Relaxed structures: Ge

The crystal structure of Ge at 2.5 GPa was changed from R-3 to diamond or Ia-3. The composition was held, and the atoms and the lattice relaxed at 2.5 GPa within each structure's symmetry.

Ge (Fd-3m), at 2.5 GPa, relaxed in PBE (GPAW):
{"group": "Fd-3m", "origin": 2, "cell": {"a": 5.696}, "sites": [["Ge", "8a", 0.125, 0.125, 0.125]]}

Ge (Ia-3), at 2.5 GPa, relaxed in PBE (GPAW):
{"group": "Ia-3", "cell": {"a": 6.97}, "sites": [["Ge", "16c", 0.1478, 0.1478, 0.1478]]}
